Relaxed structures: Ta2Ti6Si5Ge3

In Ta2Ti6Si5Ge3, one Ta atom in 4 (next to 3 Ge, 5 Si, 2 Ta and 2 Ti) was replaced by Zr, Nb or Mo. All runs used one cell of 32 atoms, in which the atoms and the lattice relaxed.

Ta2Ti6Si5Ge3 (Pm), relaxed in r2SCAN:
{"group": "Pm", "cell": {"a": 8.746, "b": 3.609, "c": 8.772, "beta": 117.15}, "sites": [["Ge", "1b", 0.1485, 0.5, 0.3922], ["Ge", "1b", 0.4029, 0.5, 0.1531], ["Ge", "1b", 0.6561, 0.5, 0.9061], ["Si", "1a", 0.1305, 0, 0.8835], ["Si", "1a", 0.4056, 0, 0.6533], ["Si", "1a", 0.6629, 0, 0.415], ["Si", "1a", 0.8994, 0, 0.1477], ["Si", "1b", 0.8861, 0.5, 0.642], ["Ta", "1a", 0.0238, 0, 0.5278], ["Ta", "1b", 0.2774, 0.5, 0.7778], ["Ti", "1a", 0.2792, 0, 0.2749], ["Ti", "1a", 0.526, 0, 0.0297], ["Ti", "1a", 0.778, 0, 0.7744], ["Ti", "1b", 0.0273, 0.5, 0.0235], ["Ti", "1b", 0.5258, 0.5, 0.5283], ["Ti", "1b", 0.7765, 0.5, 0.2768]]}

Ta2Ti6Si5Ge3 (Pm), relaxed in PBEsol:
{"group": "Pm", "cell": {"a": 8.715, "b": 3.58, "c": 8.753, "beta": 118.06}, "sites": [["Ge", "1a", 0.1484, 0, 0.3929], ["Ge", "1a", 0.4028, 0, 0.1533], ["Ge", "1a", 0.6562, 0, 0.9045], ["Si", "1a", 0.8879, 0, 0.6443], ["Si", "1b", 0.1357, 0.5, 0.8894], ["Si", "1b", 0.4057, 0.5, 0.6521], ["Si", "1b", 0.6575, 0.5, 0.4096], ["Si", "1b", 0.8989, 0.5, 0.1475], ["Ta", "1a", 0.2791, 0, 0.7789], ["Ta", "1b", 0.0231, 0.5, 0.5285], ["Ti", "1a", 0.027, 0, 0.0241], ["Ti", "1a", 0.5247, 0, 0.5267], ["Ti", "1a", 0.776, 0, 0.2765], ["Ti", "1b", 0.2776, 0.5, 0.2743], ["Ti", "1b", 0.5274, 0.5, 0.0301], ["Ti", "1b", 0.7781, 0.5, 0.7733]]}

Zr substituting for Ta (next to 3 Ge, 5 Si, 2 Ta and 2 Ti) in Ta2Ti6Si5Ge3 (Pm), 1 in 4, relaxed in r2SCAN:
32
Lattice="0 -7.2944 0 8.724 0 -0.8662 -3.1079 3.6472 8.1404" pbc="T T T"
Ti 4.591 -5.506 -0.108
Ti 4.591 -1.789 -0.108
Ti 0.125 -3.647 0.091
Ti 0.037 0 0.157
Si 7.397 -5.444 0.449
Si 7.397 -1.851 0.449
Ge 3.045 0 0.904
Ge 3.141 -3.647 0.995
Ti 5.999 0 1.613
Ti 5.962 -3.647 1.664
Ti 1.54 -5.464 1.893
Ti 1.54 -1.83 1.893
Si 4.548 -5.493 2.812
Si 4.548 -1.802 2.812
Ge 0.102 -3.647 3.038
Ge 0.096 0 3.072
Ti 2.968 -3.647 3.759
Ti 2.908 0 3.784
Ta -1.391 -1.856 4.307
Ta -1.391 1.856 4.307
Si 5.731 0 4.434
Si 5.765 -3.647 4.534
Si 1.475 -1.871 4.877
Si 1.475 1.871 4.877
Ti 4.3 -1.816 5.577
Ti 4.3 1.816 5.577
Ta 0.024 -3.647 6.178
Zr 0.031 0 6.206
Ge 2.845 -3.647 6.724
Ge 2.944 0 6.881
Si -1.727 -1.883 7.048
Si -1.727 1.883 7.048

Zr substituting for Ta (next to 3 Ge, 5 Si, 2 Ta and 2 Ti) in Ta2Ti6Si5Ge3 (Pm), 1 in 4, relaxed in PBEsol:
32
Lattice="0 -7.2299 0 8.6856 0 -0.9649 -3.1904 3.615 8.0985" pbc="T T T"
Ti 4.559 -5.455 -0.177
Ti 4.559 -1.774 -0.177
Ti 0.132 -3.615 0.099
Ti 0.049 0 0.166
Si 7.341 -5.395 0.343
Si 7.341 -1.834 0.343
Ge 3.072 -3.615 0.923
Ge 3 0 0.851
Ti 5.931 0 1.517
Ti 5.892 -3.615 1.559
Ti 1.492 -5.42 1.874
Ti 1.492 -1.81 1.874
Si 4.44 -5.446 2.682
Si 4.44 -1.784 2.682
Ge 0.057 -3.615 3.025
Ge 0.045 0 3.053
Ti 2.894 -3.615 3.681
Ti 2.838 0 3.71
Ta -1.455 -1.842 4.288
Si 5.656 0 4.338
Ta -1.455 1.842 4.288
Si 5.668 -3.615 4.411
Si 1.434 -1.847 4.83
Si 1.434 1.847 4.83
Ti 4.233 -1.803 5.458
Ti 4.233 1.803 5.458
Ta -0.029 -3.615 6.102
Zr -0.035 0 6.132
Ge 2.782 -3.615 6.643
Ge 2.84 0 6.737
Si -1.744 -1.868 7.059
Si -1.744 1.868 7.059

Nb substituting for Ta (next to 3 Ge, 5 Si, 2 Ta and 2 Ti) in Ta2Ti6Si5Ge3 (Pm), 1 in 4, relaxed in r2SCAN:
32
Lattice="0 -7.2189 0 8.7037 0 -0.9305 -3.1555 3.6095 8.1825" pbc="T T T"
Ti 4.474 -5.413 -0.231
Ti 4.474 -1.796 -0.231
Ti 0.144 -3.605 0.17
Ti 0.14 0.005 0.182
Si 7.352 -5.407 0.392
Si 7.352 -1.802 0.392
Ge 3.007 -3.605 0.886
Ge 3.006 0.005 0.883
Ti 5.868 -3.605 1.555
Ti 5.877 0.005 1.554
Ti 1.545 -5.41 1.994
Ti 1.545 -1.799 1.994
Si 4.449 -5.412 2.788
Si 4.449 -1.797 2.788
Ge 0.048 -3.605 3.086
Ge 0.053 0.005 3.101
Ti 2.9 -3.605 3.83
Ti 2.896 0.005 3.842
Ta -1.474 -1.804 4.303
Ta -1.474 1.814 4.303
Si 5.676 -3.605 4.444
Si 5.685 0.005 4.453
Si 1.465 -1.806 4.984
Si 1.465 1.815 4.984
Ti 4.31 -1.801 5.619
Ti 4.31 1.811 5.619
Ta -0.056 -3.605 6.116
Nb -0.048 0.005 6.122
Ge 2.832 -3.605 6.809
Ge 2.837 0.005 6.813
Si -1.678 -1.804 7.11
Si -1.678 1.814 7.11

Nb substituting for Ta (next to 3 Ge, 5 Si, 2 Ta and 2 Ti) in Ta2Ti6Si5Ge3 (Pm), 1 in 4, relaxed in PBEsol:
32
Lattice="0 -7.1595 0 8.6543 0 -1.0053 -3.2116 3.5797 8.1486" pbc="T T T"
Ti 4.467 -5.367 -0.256
Ti 4.467 -1.783 -0.256
Ti 0.138 -3.575 0.174
Ti 0.135 0.005 0.183
Si 7.289 -5.363 0.306
Si 7.289 -1.786 0.306
Ge 2.975 -3.575 0.852
Ge 2.976 0.005 0.851
Ti 5.821 -3.575 1.493
Ti 5.828 0.005 1.493
Ti 1.503 -5.366 1.964
Ti 1.503 -1.784 1.964
Si 4.363 -5.367 2.684
Si 4.363 -1.782 2.684
Ge 0.004 -3.575 3.056
Ge 0.01 0.005 3.071
Ti 2.836 -3.575 3.765
Ti 2.835 0.005 3.775
Ta -1.503 -1.789 4.304
Ta -1.503 1.799 4.304
Si 5.593 -3.575 4.355
Si 5.605 0.005 4.369
Si 1.396 -1.788 4.905
Si 1.396 1.798 4.905
Ti 4.235 -1.787 5.526
Ti 4.235 1.797 5.526
Ta -0.091 -3.575 6.091
Nb -0.083 0.005 6.098
Ge 2.755 -3.575 6.715
Ge 2.758 0.005 6.715
Si -1.704 -1.787 7.114
Si -1.704 1.797 7.114

Mo substituting for Ta (next to 3 Ge, 5 Si, 2 Ta and 2 Ti) in Ta2Ti6Si5Ge3 (Pm), 1 in 4, relaxed in r2SCAN:
32
Lattice="0 -7.1662 0 8.6705 0 -0.9543 -3.1601 3.5831 8.2324" pbc="T T T"
Ti 4.465 -5.361 -0.257
Ti 4.465 -1.805 -0.257
Ti 0.234 0 0.145
Ti 0.131 -3.583 0.219
Si 7.34 -5.408 0.349
Si 7.34 -1.758 0.349
Ge 2.994 -3.583 0.856
Ge 3.024 0 0.884
Ti 5.888 -3.583 1.503
Ti 5.835 0 1.565
Ti 1.572 -5.372 2.02
Ti 1.572 -1.795 2.02
Si 4.417 -5.346 2.788
Si 4.417 -1.82 2.788
Ge 0.031 -3.583 3.097
Ge 0.027 0 3.055
Ti 2.852 -3.583 3.897
Ti 2.909 0 3.856
Ta -1.463 -1.771 4.346
Ta -1.463 1.771 4.346
Si 5.6 -3.583 4.354
Si 5.637 0 4.441
Si 1.414 -1.761 4.98
Si 1.414 1.761 4.98
Ti 4.322 -1.794 5.646
Ti 4.322 1.794 5.646
Ta -0.053 -3.583 6.15
Mo 0.015 0 6.162
Ge 2.802 0 6.787
Ge 2.854 -3.583 6.87
Si -1.647 -1.723 7.109
Si -1.647 1.723 7.109

Mo substituting for Ta (next to 3 Ge, 5 Si, 2 Ta and 2 Ti) in Ta2Ti6Si5Ge3 (Pm), 1 in 4, relaxed in PBEsol:
32
Lattice="0 -7.1065 0 8.623 0 -1.023 -3.2114 3.5532 8.2022" pbc="T T T"
Ti 4.454 -5.315 -0.282
Ti 4.454 -1.792 -0.282
Ti 0.124 -3.553 0.223
Ti 0.218 0 0.153
Si 7.275 -5.361 0.273
Si 7.275 -1.745 0.273
Ge 2.965 -3.553 0.827
Ge 2.991 0 0.847
Ti 5.837 -3.553 1.451
Ti 5.792 0 1.501
Ti 1.532 -5.326 1.987
Ti 1.532 -1.78 1.987
Si 4.341 -5.305 2.693
Si 4.341 -1.802 2.693
Ge -0.005 0 3.036
Ge -0.006 -3.553 3.071
Ti 2.803 -3.553 3.829
Ti 2.846 0 3.796
Si 5.545 -3.553 4.306
Ta -1.491 -1.757 4.344
Ta -1.491 1.757 4.344
Si 5.552 0 4.355
Si 1.36 -1.752 4.912
Si 1.36 1.752 4.912
Ti 4.251 -1.78 5.565
Ti 4.251 1.78 5.565
Ta -0.088 -3.553 6.126
Mo -0.015 0 6.128
Ge 2.738 0 6.713
Ge 2.76 -3.553 6.762
Si -1.672 -1.707 7.114
Si -1.672 1.707 7.114
